Relaxed structures: LaAgMo2O8

The amount of W in LaAgMo2O8 was varied, by putting it in place of one Mo atom (site 1 of 2) in cells of 60 and 24 atoms. In each cell the atoms and the lattice relaxed.

LaAgMo2O8 (I-4), relaxed in r2SCAN+rVV10:
{"group": "I-4", "cell": {"a": 5.344, "c": 11.496}, "sites": [["Ag", "2a", 0, 0, 0], ["La", "2d", 0, 0.5, 0.75], ["Mo", "2b", 0, 0, 0.5], ["Mo", "2c", 0, 0.5, 0.25], ["O", "8g", 0.1448, 0.2333, 0.5871], ["O", "8g", 0.1497, 0.7374, 0.1669]]}

W substituting for Mo (site 1 of 2) in LaAgMo2O8 (I-4), 10% W, relaxed in HSE06:
{"group": "I-4", "cell": {"a": 12.061, "c": 11.693}, "sites": [["Ag", "2a", 0, 0, 0], ["Ag", "8g", 0.1003, 0.6994, 0.5001], ["La", "2d", 0, 0.5, 0.75], ["La", "8g", 0.1003, 0.2001, 0.2499], ["Mo", "2c", 0, 0.5, 0.25], ["Mo", "8g", 0.0996, 0.1999, 0.7499], ["Mo", "8g", 0.1, 0.7, 0.0001], ["O", "8g", 0.0006, 0.6329, 0.9141], ["O", "8g", 0.0058, 0.865, 0.8299], ["O", "8g", 0.0328, 0.7994, 0.0861], ["O", "8g", 0.0348, 0.3059, 0.6706], ["O", "8g", 0.0653, 0.3945, 0.1704], ["O", "8g", 0.0678, 0.8996, 0.5867], ["O", "8g", 0.0942, 0.836, 0.3303], ["O", "8g", 0.1005, 0.333, 0.414], ["O", "8g", 0.1995, 0.7671, 0.9142], ["O", "8g", 0.2056, 0.2645, 0.8294], ["W", "2b", 0, 0, 0.5]]}

W substituting for Mo (site 1 of 2) in LaAgMo2O8 (I-4), 10% W, relaxed in PBEsol:
{"group": "I-4", "cell": {"a": 11.941, "c": 11.45}, "sites": [["Ag", "2a", 0, 0, 0], ["Ag", "8g", 0.1003, 0.6989, 0.5], ["La", "2d", 0, 0.5, 0.75], ["La", "8g", 0.1003, 0.2002, 0.2499], ["Mo", "2c", 0, 0.5, 0.25], ["Mo", "8g", 0.0995, 0.1998, 0.7496], ["Mo", "8g", 0.1, 0.7001, 0.0001], ["O", "8g", 0.0045, 0.3648, 0.9125], ["O", "8g", 0.008, 0.8649, 0.8335], ["O", "8g", 0.0347, 0.308, 0.6666], ["O", "8g", 0.035, 0.8046, 0.0877], ["O", "8g", 0.0653, 0.8948, 0.5883], ["O", "8g", 0.0653, 0.3924, 0.1666], ["O", "8g", 0.0918, 0.8359, 0.3342], ["O", "8g", 0.0956, 0.3354, 0.4122], ["O", "8g", 0.2047, 0.7648, 0.9126], ["O", "8g", 0.2075, 0.2645, 0.8329], ["W", "2b", 0, 0, 0.5]]}

W substituting for Mo (site 1 of 2) in LaAgMo2O8 (I-4), 10% W, relaxed in r2SCAN:
{"group": "I-4", "cell": {"a": 12.018, "c": 11.587}, "sites": [["Ag", "2a", 0, 0, 0], ["Ag", "8g", 0.1002, 0.6992, 0.5], ["La", "2d", 0, 0.5, 0.75], ["La", "8g", 0.1002, 0.2001, 0.2499], ["Mo", "2c", 0, 0.5, 0.25], ["Mo", "8g", 0.0997, 0.1999, 0.7498], ["Mo", "8g", 0.1, 0.7001, 0.0001], ["O", "8g", 0.0029, 0.3653, 0.9134], ["O", "8g", 0.0068, 0.8651, 0.8322], ["O", "8g", 0.0346, 0.803, 0.0868], ["O", "8g", 0.0346, 0.3069, 0.6681], ["O", "8g", 0.0654, 0.3934, 0.168], ["O", "8g", 0.0658, 0.8966, 0.5873], ["O", "8g", 0.0931, 0.8355, 0.3326], ["O", "8g", 0.0971, 0.3348, 0.4132], ["O", "8g", 0.203, 0.7652, 0.9135], ["O", "8g", 0.2066, 0.2648, 0.8317], ["W", "2b", 0, 0, 0.5]]}

W substituting for Mo (site 1 of 2) in LaAgMo2O8 (I-4), 10% W, relaxed in r2SCAN+rVV10:
{"group": "I-4", "cell": {"a": 11.955, "c": 11.494}, "sites": [["Ag", "2a", 0, 0, 0], ["Ag", "8g", 0.1005, 0.6989, 0.5], ["La", "2d", 0, 0.5, 0.75], ["La", "8g", 0.1002, 0.2001, 0.2499], ["Mo", "2c", 0, 0.5, 0.25], ["Mo", "8g", 0.0997, 0.1999, 0.7499], ["Mo", "8g", 0.1001, 0.7, 0], ["O", "8g", 0.0045, 0.3643, 0.9129], ["O", "8g", 0.0075, 0.8649, 0.8334], ["O", "8g", 0.0349, 0.3075, 0.667], ["O", "8g", 0.0357, 0.8045, 0.0872], ["O", "8g", 0.0648, 0.895, 0.5877], ["O", "8g", 0.0652, 0.3928, 0.1669], ["O", "8g", 0.0925, 0.8358, 0.3335], ["O", "8g", 0.0954, 0.3358, 0.4129], ["O", "8g", 0.2048, 0.7642, 0.913], ["O", "8g", 0.2072, 0.2646, 0.833], ["W", "2b", 0, 0, 0.5]]}

W substituting for Mo (site 1 of 2) in LaAgMo2O8 (I-4), 25% W, relaxed in HSE06:
24
Lattice="-2.6996 2.6991 5.8444 2.6996 -2.6991 5.8444 5.3989 5.3979 0" pbc="T T T"
Ag 0 0 -0.001
Mo 2.699 2.699 0.002
O 1.988 1.439 1.007
O 3.411 3.959 1.007
O 1.26 1.902 3.859
O 4.139 3.496 3.859
O 1.273 -0.717 4.828
O 4.139 0.713 4.842
O 1.26 4.685 4.842
O 4.126 6.115 4.828
W 0 0 5.842
Ag 2.699 2.699 5.845
O 0.717 1.273 6.855
O 4.682 4.125 6.855
O 1.903 -1.264 7.827
O 3.492 1.269 7.839
O 1.907 4.129 7.839
O 3.496 6.662 7.827
Mo 2.696 0 8.767
La 0.004 2.7 8.767
La 5.395 2.698 8.767
Mo 2.703 5.398 8.767
O 1.427 0.793 9.698
O 3.971 4.605 9.698

W substituting for Mo (site 1 of 2) in LaAgMo2O8 (I-4), 25% W, relaxed in PBEsol:
24
Lattice="-2.6724 2.6724 5.7233 2.6724 -2.6724 5.7233 5.3449 5.3448 0" pbc="T T T"
Ag 0 0 0.005
Mo 2.672 2.672 0.002
O 1.901 1.423 1.006
O 3.444 3.922 1.006
O 1.259 1.86 3.821
O 4.086 3.484 3.821
O 1.26 -0.773 4.71
O 4.095 0.772 4.723
O 1.25 4.573 4.723
O 4.085 6.118 4.71
W 0 0 5.721
Ag 2.672 2.672 5.719
O 0.774 1.261 6.731
O 4.571 4.084 6.731
O 1.858 -1.263 7.621
O 3.478 1.267 7.634
O 1.867 4.077 7.634
O 3.487 6.608 7.621
Mo 2.667 0 8.585
La 0.004 2.675 8.585
La 5.341 2.669 8.585
Mo 2.678 5.345 8.585
O 1.401 0.808 9.54
O 3.944 4.537 9.54

W substituting for Mo (site 1 of 2) in LaAgMo2O8 (I-4), 25% W, relaxed in r2SCAN:
24
Lattice="-2.6894 2.6893 5.7919 2.6894 -2.6893 5.7919 5.3789 5.3789 0" pbc="T T T"
Ag 0 0 0.002
Mo 2.689 2.689 0.002
O 1.933 1.435 1.006
O 3.446 3.944 1.006
O 1.265 1.887 3.85
O 4.114 3.492 3.85
O 1.264 -0.757 4.779
O 4.124 0.757 4.79
O 1.255 4.622 4.79
O 4.115 6.136 4.779
W 0 0 5.79
Ag 2.689 2.689 5.79
O 0.758 1.264 6.801
O 4.621 4.115 6.801
O 1.886 -1.268 7.731
O 3.488 1.273 7.741
O 1.891 4.106 7.741
O 3.493 6.647 7.731
Mo 2.686 0.001 8.688
La 0.004 2.691 8.688
La 5.375 2.688 8.688
Mo 2.693 5.378 8.688
O 1.414 0.8 9.638
O 3.965 4.579 9.638

W substituting for Mo (site 1 of 2) in LaAgMo2O8 (I-4), 25% W, relaxed in r2SCAN+rVV10:
24
Lattice="-2.6756 2.6754 5.7461 2.6756 -2.6754 5.7461 5.35 5.3496 0" pbc="T T T"
Ag 0 0 0.005
Mo 2.675 2.675 0.001
O 1.9 1.429 1.003
O 3.45 3.92 1.003
O 1.259 1.869 3.832
O 4.091 3.481 3.832
O 1.255 -0.776 4.736
O 4.105 0.775 4.747
O 1.245 4.575 4.747
O 4.095 6.125 4.736
W 0 0 5.744
Ag 2.675 2.675 5.742
O 0.776 1.255 6.752
O 4.574 4.095 6.752
O 1.866 -1.263 7.658
O 3.477 1.266 7.667
O 1.873 4.084 7.667
O 3.484 6.613 7.658
Mo 2.671 0 8.619
La 0.003 2.677 8.619
La 5.347 2.672 8.619
Mo 2.679 5.35 8.619
O 1.406 0.803 9.575
O 3.944 4.546 9.575
